Relaxed structures: Cs2TlRhCl6

In Cs2TlRhCl6, every Rh atom was replaced by Al or Bi. Each began in the structure of Cs2TlRhCl6, and the atoms and the lattice relaxed within its symmetry.

Cs2TlRhCl6 (Fm-3m), relaxed in PBEsol (VASP):
{"group": "Fm-3m", "cell": {"a": 10.511}, "sites": [["Cl", "24e", 0, 0, 0.2779], ["Cs", "8c", 0.25, 0.25, 0.25], ["Rh", "4b", 0, 0, 0.5], ["Tl", "4a", 0, 0, 0]]}

Cs2TlRhCl6 (Fm-3m), relaxed in LDA (GPAW):
{"group": "Fm-3m", "cell": {"a": 10.294}, "sites": [["Cl", "24e", 0, 0, 0.275], ["Cs", "8c", 0.25, 0.25, 0.25], ["Rh", "4b", 0, 0, 0.5], ["Tl", "4a", 0, 0, 0]]}

Cs2TlRhCl6 (Fm-3m), relaxed in rSCAN (VASP):
{"group": "Fm-3m", "cell": {"a": 10.647}, "sites": [["Cl", "24e", 0, 0, 0.2786], ["Cs", "8c", 0.25, 0.25, 0.25], ["Rh", "4b", 0, 0, 0.5], ["Tl", "4a", 0, 0, 0]]}

Cs2TlRhCl6 (Fm-3m), relaxed in HSE06 (VASP):
{"group": "Fm-3m", "cell": {"a": 10.76}, "sites": [["Cl", "24e", 0, 0, 0.2817], ["Cs", "8c", 0.25, 0.25, 0.25], ["Rh", "4b", 0, 0, 0.5], ["Tl", "4a", 0, 0, 0]]}

Cs2TlRhCl6 (Fm-3m), relaxed in revM06 (VASP):
{"group": "Fm-3m", "cell": {"a": 10.721}, "sites": [["Cl", "24e", 0, 0, 0.2801], ["Cs", "8c", 0.25, 0.25, 0.25], ["Rh", "4b", 0, 0, 0.5], ["Tl", "4a", 0, 0, 0]]}

Cs2TlRhCl6 (Fm-3m), relaxed in vdW-DF2 (SIESTA):
{"group": "Fm-3m", "cell": {"a": 10.847}, "sites": [["Cl", "24e", 0, 0, 0.2753], ["Cs", "8c", 0.25, 0.25, 0.25], ["Rh", "4b", 0, 0, 0.5], ["Tl", "4a", 0, 0, 0]]}

Cs2TlAlCl6 (Fm-3m), relaxed in r2SCAN (VASP):
{"group": "Fm-3m", "cell": {"a": 10.755}, "sites": [["Al", "4b", 0, 0, 0.5], ["Cl", "24e", 0, 0, 0.283], ["Cs", "8c", 0.25, 0.25, 0.25], ["Tl", "4a", 0, 0, 0]]}

Cs2TlAlCl6 (Fm-3m), relaxed in PBEsol (VASP):
{"group": "Fm-3m", "cell": {"a": 10.649}, "sites": [["Al", "4b", 0, 0, 0.5], ["Cl", "24e", 0, 0, 0.2814], ["Cs", "8c", 0.25, 0.25, 0.25], ["Tl", "4a", 0, 0, 0]]}

Cs2TlAlCl6 (Fm-3m), relaxed in LDA (GPAW):
{"group": "Fm-3m", "cell": {"a": 10.427}, "sites": [["Al", "4b", 0, 0, 0.5], ["Cl", "24e", 0, 0, 0.2791], ["Cs", "8c", 0.25, 0.25, 0.25], ["Tl", "4a", 0, 0, 0]]}

Cs2TlAlCl6 (Fm-3m), relaxed in revM06 (VASP):
{"group": "Fm-3m", "cell": {"a": 10.768}, "sites": [["Al", "4b", 0, 0, 0.5], ["Cl", "24e", 0, 0, 0.2836], ["Cs", "8c", 0.25, 0.25, 0.25], ["Tl", "4a", 0, 0, 0]]}

Cs2TlAlCl6 (Fm-3m), relaxed in vdW-DF2 (SIESTA):
{"group": "Fm-3m", "cell": {"a": 10.883}, "sites": [["Al", "4b", 0, 0, 0.5], ["Cl", "24e", 0, 0, 0.2795], ["Cs", "8c", 0.25, 0.25, 0.25], ["Tl", "4a", 0, 0, 0]]}

Cs2TlBiCl6 (Fm-3m), unstable to distortion according to a learned potential, relaxed in r2SCAN (VASP):
{"group": "Fm-3m", "cell": {"a": 11.42}, "sites": [["Bi", "4b", 0, 0, 0.5], ["Cl", "24e", 0, 0, 0.2635], ["Cs", "8c", 0.25, 0.25, 0.25], ["Tl", "4a", 0, 0, 0]]}

Cs2TlBiCl6 (Fm-3m), unstable to distortion according to a learned potential, relaxed in LDA (GPAW):
{"group": "Fm-3m", "cell": {"a": 11.048}, "sites": [["Bi", "4b", 0, 0, 0.5], ["Cl", "24e", 0, 0, 0.2595], ["Cs", "8c", 0.25, 0.25, 0.25], ["Tl", "4a", 0, 0, 0]]}

Cs2TlBiCl6 (Fm-3m), unstable to distortion according to a learned potential, relaxed in rSCAN (VASP):
{"group": "Fm-3m", "cell": {"a": 11.415}, "sites": [["Bi", "4b", 0, 0, 0.5], ["Cl", "24e", 0, 0, 0.2635], ["Cs", "8c", 0.25, 0.25, 0.25], ["Tl", "4a", 0, 0, 0]]}

Cs2TlBiCl6 (Fm-3m), unstable to distortion according to a learned potential, relaxed in HSE06 (VASP):
{"group": "Fm-3m", "cell": {"a": 11.517}, "sites": [["Bi", "4b", 0, 0, 0.5], ["Cl", "24e", 0, 0, 0.2655], ["Cs", "8c", 0.25, 0.25, 0.25], ["Tl", "4a", 0, 0, 0]]}

Cs2TlBiCl6 (Fm-3m), unstable to distortion according to a learned potential, relaxed in revM06 (VASP):
{"group": "Fm-3m", "cell": {"a": 11.433}, "sites": [["Bi", "4b", 0, 0, 0.5], ["Cl", "24e", 0, 0, 0.2643], ["Cs", "8c", 0.25, 0.25, 0.25], ["Tl", "4a", 0, 0, 0]]}

Cs2TlBiCl6 (Fm-3m), unstable to distortion according to a learned potential, relaxed in vdW-DF2 (SIESTA):
{"group": "Fm-3m", "cell": {"a": 11.498}, "sites": [["Bi", "4b", 0, 0, 0.5], ["Cl", "24e", 0, 0, 0.2605], ["Cs", "8c", 0.25, 0.25, 0.25], ["Tl", "4a", 0, 0, 0]]}

Cs2TlAlCl6 (Fm-3m), held on the lattice of Cs2TlRhCl6, relaxed in r2SCAN (VASP):
{"group": "Fm-3m", "cell": {"a": 10.671}, "sites": [["Al", "4b", 0, 0, 0.5], ["Cl", "24e", 0, 0, 0.2821], ["Cs", "8c", 0.25, 0.25, 0.25], ["Tl", "4a", 0, 0, 0]]}

Cs2TlAlCl6 (Fm-3m), held on the lattice of Cs2TlRhCl6, relaxed in PBEsol (VASP):
{"group": "Fm-3m", "cell": {"a": 10.511}, "sites": [["Al", "4b", 0, 0, 0.5], ["Cl", "24e", 0, 0, 0.2798], ["Cs", "8c", 0.25, 0.25, 0.25], ["Tl", "4a", 0, 0, 0]]}

Cs2TlAlCl6 (Fm-3m), held on the lattice of Cs2TlRhCl6, relaxed in LDA (GPAW):
{"group": "Fm-3m", "cell": {"a": 10.294}, "sites": [["Al", "4b", 0, 0, 0.5], ["Cl", "24e", 0, 0, 0.2777], ["Cs", "8c", 0.25, 0.25, 0.25], ["Tl", "4a", 0, 0, 0]]}

Cs2TlAlCl6 (Fm-3m), held on the lattice of Cs2TlRhCl6, relaxed in HSE06 (VASP):
{"group": "Fm-3m", "cell": {"a": 10.762}, "sites": [["Al", "4b", 0, 0, 0.5], ["Cl", "24e", 0, 0, 0.2836], ["Cs", "8c", 0.25, 0.25, 0.25], ["Tl", "4a", 0, 0, 0]]}

Cs2TlAlCl6 (Fm-3m), held on the lattice of Cs2TlRhCl6, relaxed in revM06 (VASP):
{"group": "Fm-3m", "cell": {"a": 10.721}, "sites": [["Al", "4b", 0, 0, 0.5], ["Cl", "24e", 0, 0, 0.2831], ["Cs", "8c", 0.25, 0.25, 0.25], ["Tl", "4a", 0, 0, 0]]}

Cs2TlAlCl6 (Fm-3m), held on the lattice of Cs2TlRhCl6, relaxed in vdW-DF2 (SIESTA):
{"group": "Fm-3m", "cell": {"a": 10.847}, "sites": [["Al", "4b", 0, 0, 0.5], ["Cl", "24e", 0, 0, 0.2792], ["Cs", "8c", 0.25, 0.25, 0.25], ["Tl", "4a", 0, 0, 0]]}
